Relaxed structures: HfSi

The outermost plane of Hf on both faces of a (001) film of HfSi was replaced by Zr, Ta or Pt. The film has 12 atoms in its cell. They relaxed, at the in-plane lattice that an earlier step gave it.

A (001) film of HfSi, about 8 Å thick, relaxed in PBEsol (VASP):
12
Lattice="6.8415 0 0 0 3.7646 0 0 0 19.6709" pbc="T T F"
Si 0.185 0.941 6.456
Hf 2.221 2.823 6.705
Hf 4.545 0.941 7.846
Si 6.553 2.823 7.882
Si 3.122 2.823 9.137
Hf 1.199 0.941 9.21
Si 3.72 0.941 10.534
Hf 5.643 2.823 10.461
Si 0.288 0.941 11.789
Hf 2.296 2.823 11.825
Hf 4.621 0.941 12.966
Si 6.657 2.823 13.215

A (001) film of HfSi, about 8 Å thick, with Zr for the outermost Hf, relaxed in PBEsol (VASP):
12
Lattice="6.8415 0 0 0 3.7646 0 0 0 19.7862" pbc="T T F"
Si 0.185 0.941 6.521
Zr 2.227 2.823 6.727
Hf 4.563 0.941 7.928
Si 6.558 2.823 7.943
Si 3.121 2.823 9.187
Hf 1.197 0.941 9.266
Hf 5.645 2.823 10.521
Si 3.721 0.941 10.6
Si 0.284 0.941 11.843
Hf 2.278 2.823 11.858
Zr 4.614 0.941 13.059
Si 6.657 2.823 13.265

A (001) film of HfSi, about 8 Å thick, with Ta for the outermost Hf, relaxed in PBEsol (VASP):
12
Lattice="6.8415 0 0 0 3.7646 0 0 0 19.7862" pbc="T T F"
Si 0.352 0.941 6.544
Ta 2.19 2.823 6.938
Hf 4.504 0.941 7.861
Si 6.533 2.823 7.917
Si 3.136 2.823 9.23
Hf 1.205 0.941 9.272
Hf 5.636 2.823 10.514
Si 3.706 0.941 10.556
Si 0.309 0.941 11.869
Hf 2.337 2.823 11.925
Ta 4.651 0.941 12.848
Si 6.49 2.823 13.242

A (001) film of HfSi, about 8 Å thick, with Pt for the outermost Hf, relaxed in PBEsol (VASP):
12
Lattice="6.8415 0 0 0 3.7646 0 0 0 19.7862" pbc="T T F"
Si 0.455 0.941 6.507
Pt 2.008 2.823 7.195
Hf 4.603 0.941 7.897
Si 6.511 2.823 7.905
Si 3.151 2.823 9.249
Hf 1.171 0.941 9.33
Si 3.691 0.941 10.537
Hf 5.671 2.823 10.456
Si 0.33 0.941 11.881
Hf 2.239 2.823 11.889
Pt 4.834 0.941 12.591
Si 6.387 2.823 13.279
